Relaxed structures: Hf3TiS4Se4

One point defect at a time was put into Hf3TiS4Se4: Se vacancy (site 1 of 4); S-on-Se antisite (site 1 of 4); Se vacancy (site 3 of 4). The perfect cell has 48 atoms. Its lattice was held, and the atoms relaxed.

A neutral Se vacancy (site 1 of 4) in Hf3TiS4Se4 (P3m1), 48-atom cell, spin-polarized, relaxed in PBE+D3(BJ):
{"group": "P3m1", "cell": {"a": 7.229, "c": 23.478}, "sites": [["Hf", "1c", "2/3", "1/3", 0.0047], ["Hf", "1c", "2/3", "1/3", 0.2575], ["Hf", "1c", "2/3", "1/3", 0.7503], ["Hf", "3d", 0.1666, 0.3332, 0.0042], ["Hf", "3d", 0.1667, 0.3334, 0.7503], ["Hf", "3d", 0.1698, 0.3396, 0.2594], ["S", "1a", 0, 0, 0.4384], ["S", "1b", "1/3", "2/3", 0.0651], ["S", "1b", "1/3", "2/3", 0.3207], ["S", "1b", "1/3", "2/3", 0.8114], ["S", "3d", 0, 0.5, 0.4383], ["S", "3d", 0.3309, 0.1654, 0.3182], ["S", "3d", 0.3323, 0.1662, 0.0656], ["S", "3d", 0.3334, 0.1667, 0.8113], ["Se", "1a", 0, 0, 0.6801], ["Se", "1a", 0, 0, 0.9339], ["Se", "1b", "1/3", "2/3", 0.5581], ["Se", "3d", 0.0001, 0.5, 0.6801], ["Se", "3d", 0.0035, 0.5017, 0.1875], ["Se", "3d", 0.3336, 0.1668, 0.5582], ["Se", "3d", 0.5004, 0.0008, 0.9343], ["Ti", "1c", "2/3", "1/3", 0.492], ["Ti", "3d", 0.1663, 0.3326, 0.4927]]}

A neutral S-on-Se antisite (site 1 of 4) in Hf3TiS4Se4 (P3m1), 48-atom cell, relaxed in PBE+D3(BJ):
{"group": "P3m1", "cell": {"a": 7.229, "c": 23.478}, "sites": [["Hf", "1c", "2/3", "1/3", 0.0049], ["Hf", "1c", "2/3", "1/3", 0.2578], ["Hf", "1c", "2/3", "1/3", 0.7504], ["Hf", "3d", 0.1656, 0.3313, 0.2572], ["Hf", "3d", 0.1666, 0.3332, 0.0047], ["Hf", "3d", 0.1667, 0.3333, 0.7504], ["S", "1a", 0, 0, 0.195], ["S", "1a", 0, 0, 0.4384], ["S", "1b", "1/3", "2/3", 0.0654], ["S", "1b", "1/3", "2/3", 0.3181], ["S", "1b", "1/3", "2/3", 0.8113], ["S", "3d", 0.3329, 0.1664, 0.0657], ["S", "3d", 0.3334, 0.1667, 0.8113], ["S", "3d", 0.3343, 0.1671, 0.3185], ["S", "3d", 0.5, 0, 0.4385], ["Se", "1a", 0, 0, 0.6801], ["Se", "1a", 0, 0, 0.9344], ["Se", "1b", "1/3", "2/3", 0.558], ["Se", "3d", 0.0001, 0.5, 0.6801], ["Se", "3d", 0.0003, 0.5001, 0.1872], ["Se", "3d", 0.3333, 0.1666, 0.558], ["Se", "3d", 0.5001, 0.0003, 0.9345], ["Ti", "1c", "2/3", "1/3", 0.4919], ["Ti", "3d", 0.1666, 0.3332, 0.492]]}

A neutral Se vacancy (site 3 of 4) in Hf3TiS4Se4 (P3m1), 48-atom cell, spin-polarized, relaxed in PBE+D3(BJ):
{"group": "P3m1", "cell": {"a": 7.229, "c": 23.478}, "sites": [["Hf", "1b", "1/3", "2/3", 0.0042], ["Hf", "1b", "1/3", "2/3", 0.2571], ["Hf", "1b", "1/3", "2/3", 0.7497], ["Hf", "3d", 0.3331, 0.1665, 0.2578], ["Hf", "3d", "1/3", "1/6", 0.0041], ["Hf", "3d", 0.3336, 0.1668, 0.7509], ["S", "1a", 0, 0, 0.0649], ["S", "1a", 0, 0, 0.3188], ["S", "1a", 0, 0, 0.8117], ["S", "1c", "2/3", "1/3", 0.4274], ["S", "3d", 0.0013, 0.5007, 0.3183], ["S", "3d", 0.0015, 0.5008, 0.8113], ["S", "3d", 0.16, 0.32, 0.4462], ["S", "3d", 0.5001, 0.0001, 0.0649], ["Se", "1c", "2/3", "1/3", 0.1876], ["Se", "1c", "2/3", "1/3", 0.6807], ["Se", "1c", "2/3", "1/3", 0.9338], ["Se", "3d", 0.1658, 0.3316, 0.68], ["Se", "3d", 0.1663, 0.3327, 0.1873], ["Se", "3d", 0.1667, 0.3335, 0.9338], ["Se", "3d", 0.5028, 0.0055, 0.5594], ["Ti", "1b", "1/3", "2/3", 0.4961], ["Ti", "3d", 0.3742, 0.1871, 0.4892]]}
